Relaxed structures: Pb4CdTe5

In Pb4CdTe5, one Pb atom in 12 (site 2 of 2) was replaced by Al, Sn or Bi. All runs used one cell of 30 atoms, in which the atoms and the lattice relaxed.

Pb4CdTe5 (C2/m), relaxed in PBEsol:
{"group": "C2/m", "cell": {"a": 7.796, "b": 4.497, "c": 18.481, "beta": 98.17}, "sites": [["Cd", "2a", 0, 0, 0], ["Pb", "4i", 0.1027, 0.5, 0.8085], ["Pb", "4i", 0.2015, 0, 0.6032], ["Te", "2d", 0, 0.5, 0.5], ["Te", "4i", 0.0976, 0, 0.2939], ["Te", "4i", 0.1943, 0.5, 0.0869]]}

Pb4CdTe5 (C2/m), relaxed in r2SCAN:
{"group": "C2/m", "cell": {"a": 7.903, "b": 4.553, "c": 18.783, "beta": 98.19}, "sites": [["Cd", "2a", 0, 0, 0], ["Pb", "4i", 0.1025, 0.5, 0.8081], ["Pb", "4i", 0.2013, 0, 0.603], ["Te", "2d", 0, 0.5, 0.5], ["Te", "4i", 0.0972, 0, 0.2943], ["Te", "4i", 0.1934, 0.5, 0.0877]]}

Al substituting for Pb (site 2 of 2) in Pb4CdTe5 (C2/m), 1 in 12, relaxed in PBEsol:
30
Lattice="-6.705 -3.8866 0.001 -6.6916 3.8634 0.002 2.2345 -1.2901 -18.1587" pbc="T T T"
Cd -11.136 -1.303 -18.076
Cd -6.692 -1.334 -18.077
Cd -2.296 -1.261 -18.075
Te -0.001 -0.236 -16.405
Te -8.727 0.103 -16.403
Te -4.609 0.075 -16.435
Pb -8.925 -2.596 -14.681
Pb -4.467 -2.601 -14.682
Al -6.695 1.28 -14.732
Te -2.041 -1.407 -13.002
Te -6.678 -1.068 -13.002
Te -4.654 2.438 -13.002
Pb -6.69 -3.835 -11.031
Pb -8.968 -0.054 -11.03
Pb -4.424 -0.032 -11.017
Te -6.698 1.281 -9.215
Te -8.923 -2.604 -9.112
Te -4.459 -2.599 -9.113
Pb -6.694 -1.295 -7.214
Pb -2.228 -1.3 -7.219
Pb -4.465 2.565 -7.214
Te -6.712 -3.878 -5.341
Te -8.942 -0.014 -5.34
Te -4.458 -0.012 -5.339
Pb -4.457 -2.583 -3.429
Pb -6.73 1.3 -3.437
Pb -2.231 1.273 -3.429
Te -2.246 -1.289 -1.57
Te -11.169 -1.297 -1.474
Te -6.714 -1.307 -1.475

Al substituting for Pb (site 2 of 2) in Pb4CdTe5 (C2/m), 1 in 12, relaxed in r2SCAN:
30
Lattice="-6.7976 -3.9311 0.004 -6.7919 3.9213 0.0081 2.2804 -1.3166 -18.4557" pbc="T T T"
Cd -6.773 -1.366 -18.339
Cd -11.269 -1.311 -18.335
Cd -2.361 -1.255 -18.306
Te 0.005 -0.251 -16.675
Te -8.839 0.115 -16.667
Te -4.662 0.073 -16.717
Pb -9.045 -2.623 -14.91
Pb -4.524 -2.635 -14.914
Al -6.824 1.321 -14.919
Te -2.065 -1.426 -13.227
Te -6.768 -1.073 -13.233
Te -4.723 2.469 -13.233
Pb -6.773 -3.923 -11.181
Pb -9.054 -0.031 -11.177
Pb -4.525 -0.006 -11.174
Te -6.785 1.299 -9.37
Te -9.04 -2.635 -9.282
Te -4.511 -2.634 -9.286
Pb -11.301 -1.314 -7.307
Pb -6.786 -1.336 -7.311
Pb -2.277 -1.304 -7.315
Te -4.509 -0.015 -5.453
Te 0.007 -0.008 -5.453
Te -9.049 -0.009 -5.445
Pb -4.506 -2.609 -3.478
Pb -6.834 1.327 -3.461
Pb -2.261 1.279 -3.478
Te -2.259 -1.315 -1.646
Te -11.307 -1.312 -1.515
Te -6.79 -1.332 -1.519

Sn substituting for Pb (site 2 of 2) in Pb4CdTe5 (C2/m), 1 in 12, relaxed in PBEsol:
30
Lattice="-6.7412 -3.8868 0.0033 -6.7458 3.8947 0.0067 2.2622 -1.3061 -18.244" pbc="T T T"
Cd -11.21 -1.29 -18.218
Cd -6.728 -1.318 -18.221
Cd -2.244 -1.297 -18.227
Te -8.957 0.025 -16.613
Te -4.53 0.022 -16.616
Te 0 -0.04 -16.619
Pb -4.479 -2.6 -14.751
Pb -2.234 1.289 -14.751
Sn -6.728 1.292 -14.748
Te -6.738 -1.252 -12.906
Te -2.206 -1.319 -12.908
Te -4.53 2.572 -12.906
Pb -6.733 -3.874 -11.025
Pb -8.998 -0.008 -11.021
Pb -4.472 -0.011 -11.023
Te -4.489 -2.594 -9.122
Te -6.741 1.299 -9.142
Te -2.244 1.295 -9.122
Pb -6.733 -1.294 -7.246
Pb -2.232 -1.305 -7.245
Pb -4.491 2.589 -7.246
Te -6.736 -3.887 -5.354
Te -8.988 0.001 -5.351
Te -4.49 0 -5.355
Pb -4.484 -2.588 -3.486
Pb -6.75 1.304 -3.484
Pb -2.246 1.288 -3.486
Te -6.733 -1.299 -1.557
Te -2.236 -1.302 -1.573
Te -4.488 2.591 -1.557

Sn substituting for Pb (site 2 of 2) in Pb4CdTe5 (C2/m), 1 in 12, relaxed in r2SCAN:
30
Lattice="-6.8319 -3.9254 0.0099 -6.8484 3.9539 0.0198 2.3231 -1.3412 -18.5594" pbc="T T T"
Te -0.003 -0.047 -16.866
Te -9.081 0.045 -16.846
Te -4.619 0.043 -16.849
Pb -4.51 -2.64 -15.002
Sn -6.794 1.299 -15.012
Pb -2.24 1.291 -15.002
Te -6.833 -1.267 -13.089
Te -2.252 -1.323 -13.086
Te -4.591 2.616 -13.089
Pb -6.807 -3.925 -11.222
Pb -9.108 -0.003 -11.212
Pb -4.52 -0.014 -11.221
Te -4.546 -2.622 -9.253
Te -6.837 1.324 -9.258
Te -2.274 1.313 -9.253
Pb -6.817 -1.307 -7.387
Pb -2.25 -1.324 -7.389
Pb -4.548 2.622 -7.387
Te -9.105 0.01 -5.414
Te -4.541 -0.002 -5.424
Te 0.015 -0.009 -5.434
Pb -4.536 -2.62 -3.568
Pb -6.835 1.323 -3.564
Pb -2.271 1.303 -3.568
Te -6.804 -1.314 -1.555
Te -2.242 -1.329 -1.606
Te -4.536 2.615 -1.555
Cd -13.656 0.026 0.01
Cd -9.105 -0.001 0
Cd -4.527 -0.01 -0.028

Bi substituting for Pb (site 2 of 2) in Pb4CdTe5 (C2/m), 1 in 12, relaxed in PBEsol (doubtful: the k-mesh, or the interpolation on it, may be too coarse):
30
Lattice="-6.7144 -3.9462 0.0052 -6.6542 3.8418 0.0104 2.2394 -1.2929 -18.4943" pbc="T T T"
Te -8.757 -0.089 -16.801
Te -4.405 -0.064 -16.832
Te 0.094 -0.125 -16.812
Pb -4.451 -2.647 -14.954
Bi -6.65 1.232 -14.976
Pb -8.906 -2.679 -14.949
Te -2.151 -1.366 -13.055
Te -6.638 -1.346 -13.06
Te -4.412 2.51 -13.06
Pb -6.695 -3.951 -11.137
Pb -8.898 -0.084 -11.132
Pb -4.437 -0.046 -11.14
Te -8.914 -2.672 -9.235
Te -4.461 -2.644 -9.24
Te -6.656 1.235 -9.246
Pb -11.145 -1.382 -7.312
Pb -6.694 -1.356 -7.318
Pb -2.234 -1.318 -7.341
Te -8.93 -0.05 -5.425
Te -4.476 -0.023 -5.432
Te -0.026 0.005 -5.435
Pb -8.945 -2.649 -3.535
Pb -4.496 -2.628 -3.54
Pb -6.675 1.246 -3.52
Te -11.204 -1.336 -1.572
Te -6.764 -1.328 -1.577
Te -2.317 -1.27 -1.64
Cd -8.918 -0.01 -0.054
Cd -0.055 -0.026 -0.065
Cd -4.474 -0.025 -0.046
